Relaxed structures: MnGaGe

In MnGaGe, a fraction x of the Ga atoms was replaced by Zn. Every composition used one cell of 12 atoms with 4 of these sites, and the atoms and the lattice relaxed.

MnGaGe (Fmmm), spin-polarized, relaxed in r2SCAN:
{"group": "Fmmm", "cell": {"a": 5.667, "b": 5.67, "c": 11.763}, "sites": [["Ga", "8i", 0, 0, 0.1463], ["Ge", "8i", 0, 0, 0.3577], ["Mn", "8e", 0.25, 0.25, 0]]}

MnGaGe (Fmmm), spin-polarized, relaxed in PBEsol:
{"group": "Fmmm", "cell": {"a": 5.491, "b": 5.493, "c": 11.465}, "sites": [["Ga", "8i", 0, 0, 0.1445], ["Ge", "8i", 0, 0, 0.3608], ["Mn", "8e", 0.25, 0.25, 0]]}

MnGaGe (Fmmm), spin-polarized, relaxed in HSE12s (doubtful):
{"group": "Fmmm", "cell": {"a": 5.986, "b": 5.99, "c": 12.271}, "sites": [["Ga", "8i", 0, 0, 0.1535], ["Ge", "8i", 0, 0, 0.3564], ["Mn", "8e", 0.25, 0.25, 0]]}

MnGaGe (Fmmm), spin-polarized, relaxed in HSE06 (doubtful):
{"group": "Fmmm", "cell": {"a": 5.892, "b": 5.895, "c": 11.941}, "sites": [["Ga", "8i", 0, 0, 0.149], ["Ge", "8i", 0, 0, 0.3575], ["Mn", "8e", 0.25, 0.25, 0]]}

Mn4ZnGa3Ge4 (Amm2), spin-polarized, relaxed in PBEsol:
{"group": "Amm2", "cell": {"a": 5.443, "b": 5.441, "c": 11.641}, "sites": [["Ga", "2a", 0, 0, 0.1455], ["Ga", "2a", 0, 0, 0.8558], ["Ga", "2b", 0.5, 0, 0.6452], ["Ge", "2a", 0, 0, 0.3592], ["Ge", "2a", 0, 0, 0.6419], ["Ge", "2b", 0.5, 0, 0.1412], ["Ge", "2b", 0.5, 0, 0.8602], ["Mn", "8f", 0.2495, 0.249, 0.5001], ["Zn", "2b", 0.5, 0, 0.3507]]}

Mn2ZnGaGe2 (Cmcm), spin-polarized, relaxed in PBEsol:
{"group": "Cmcm", "cell": {"a": 5.402, "b": 11.765, "c": 5.4}, "sites": [["Ga", "4c", 0, 0.3954, 0.75], ["Ge", "4c", 0, 0.1091, 0.25], ["Ge", "4c", 0, 0.3911, 0.25], ["Mn", "8d", 0.25, 0.25, 0], ["Zn", "4c", 0, 0.0999, 0.75]]}

Mn2ZnGaGe2 (Cmcm), spin-polarized, relaxed in HSE12s (doubtful):
{"group": "Cmcm", "cell": {"a": 5.895, "b": 12.376, "c": 5.903}, "sites": [["Ga", "4c", 0, 0.0952, 0.75], ["Ge", "4c", 0, 0.106, 0.25], ["Ge", "4c", 0, 0.392, 0.25], ["Mn", "8d", 0.25, 0.25, 0], ["Zn", "4c", 0, 0.407, 0.75]]}

Mn2ZnGaGe2 (Cmcm), spin-polarized, relaxed in HSE06 (doubtful):
{"group": "Cmcm", "cell": {"a": 5.845, "b": 12.256, "c": 5.849}, "sites": [["Ga", "4c", 0, 0.4035, 0.75], ["Ge", "4c", 0, 0.1083, 0.25], ["Ge", "4c", 0, 0.393, 0.25], ["Mn", "8d", 0.25, 0.25, 0], ["Zn", "4c", 0, 0.0945, 0.75]]}

Mn4Zn3GaGe4 (Amm2), spin-polarized, relaxed in PBEsol:
{"group": "Amm2", "cell": {"a": 5.36, "b": 5.365, "c": 11.883}, "sites": [["Ga", "2a", 0, 0, 0.1452], ["Ge", "2a", 0, 0, 0.3589], ["Ge", "2a", 0, 0, 0.6416], ["Ge", "2b", 0.5, 0, 0.1404], ["Ge", "2b", 0.5, 0, 0.8615], ["Mn", "8f", 0.2502, 0.2474, 0.5001], ["Zn", "2a", 0, 0, 0.8504], ["Zn", "2b", 0.5, 0, 0.3495], ["Zn", "2b", 0.5, 0, 0.6519]]}

MnZnGe (I4/mmm), spin-polarized, relaxed in r2SCAN:
{"group": "I4/mmm", "cell": {"a": 3.809, "c": 12.177}, "sites": [["Ge", "4e", 0, 0, 0.3608], ["Mn", "4c", 0, 0.5, 0], ["Zn", "4e", 0, 0, 0.154]]}

MnZnGe (started in I4/mmm), spin-polarized, relaxed in PBEsol:
{"group": "Fmmm", "cell": {"a": 5.322, "b": 5.323, "c": 12.027}, "sites": [["Ge", "8i", 0, 0, 0.3605], ["Mn", "8e", 0.25, 0.25, 0], ["Zn", "8i", 0, 0, 0.1519]]}

MnZnGe (started in I4/mmm), spin-polarized, relaxed in HSE12s (doubtful):
{"group": "Fmmm", "cell": {"a": 5.837, "b": 5.841, "c": 12.391}, "sites": [["Ge", "8i", 0, 0, 0.3587], ["Mn", "8e", 0.25, 0.25, 0], ["Zn", "8i", 0, 0, 0.1583]]}

MnZnGe (started in I4/mmm), spin-polarized, relaxed in HSE06 (doubtful):
{"group": "Fmmm", "cell": {"a": 5.781, "b": 5.79, "c": 12.204}, "sites": [["Ge", "8i", 0, 0, 0.36], ["Mn", "8e", 0.25, 0.25, 0], ["Zn", "8i", 0, 0, 0.1569]]}
